Crystal record: HoFe6Ge6 (Cmcm)

The starting structure is Materials Project mp-1193628.

VASP relaxed the atoms and the lattice in PBE, with PBE PAW potentials (Fe_pv, Ge_d, Ho_3), a 520 eV cutoff, Gaussian smearing of 0.1 eV and 4×4×5 k-points along the computed cell's own vectors. The spins are collinear and spin–orbit coupling is left out, so no moment has an orbital part. An atom's moment is the part within a sphere round it, so the atoms' moments needn't add up to the cell's. In a test, such moments on V to Ni lay typically 0.2 to 0.4 μB from measured ordered moments. In a test, a search of spin orders like the one below ended with antiparallel spins for three in four known antiferromagnets, and with parallel ones for seven in eight ferromagnets.

Computing times, on virtual CPUs of a shared Intel Xeon server
Method | k-points | Work | Runs | Total CPU time
PBE (VASP) | 4×4×5 | 1 cell of 26 atoms, relaxed | 4 | 15 h
A total includes any relaxation, mostly from another method's geometry, and further runs for band edges, spin states, other properties or references, whose cells and meshes can differ.

The 4f electrons of Ho are frozen in the core, as in Ho³⁺, so no computed moment includes theirs. By Hund's rules the free ion has 10 μB, from spin and orbit together, and a crystal's field can lower that. The PBE formation energy is against the pure elements, each relaxed by the same method, and has no fitted corrections. In a test on known compounds, such values lay typically 0.05 eV per atom from measured enthalpies, and over 0.18 in one case of ten. It doesn't show whether the crystal is stable against other compounds.

Net spin moment of the 26-atom cell, without the 4f electrons of Ho: PBE gives 22.85 μB
Formation energy: PBE gives −0.279 eV/atom
Volume: PBE gives 14.17 Å³ per atom

In PBE the state given has parallel spins, and no gap or one of under 0.1 eV. Its spins started with sizes of 3 μB on Fe. The crystal was first relaxed from a start with parallel spins, and two other patterns of signs were then tried at that geometry. The first state is the one given. The nearest other had antiparallel spins that don't cancel, with a net moment of 18.48 μB for this cell, and lay 32 meV per atom of Fe above it. An order that wasn't tried may lie lower. The relaxation kept the symmetry of the atoms and their starting spins. Any distortions of under 0.02 Å were then averaged out.

The crystal is orthorhombic, Cmcm (No. 63), with a = 8.160 Å, b = 17.677 Å, c = 5.108 Å. These and the sites are of the conventional cell, and the computed one has 26 atoms.

Element | Site | Position | Spin moment in PBE, without the 4f electrons of Ho (μB)
Fe | 8d | 1/4, 1/4, 0 | 2.02
Fe | 8e | 0.2490, 0, 0 | 2.00
Fe | 8g | 0.2500, 0.3750, 1/4 | 2.02
Ge | 4c | 0, 0.0422, 3/4 | −0.07
Ge | 4c | 0, 0.4596, 1/4 | −0.06
Ge | 4c | 0, 0.2111, 3/4 | −0.06
Ge | 4c | 0, 0.2953, 1/4 | −0.06
Ge | 8g | 0.3461, 0.1243, 1/4 | −0.06
Ho | 4c | 0, 0.1272, 1/4 | −0.13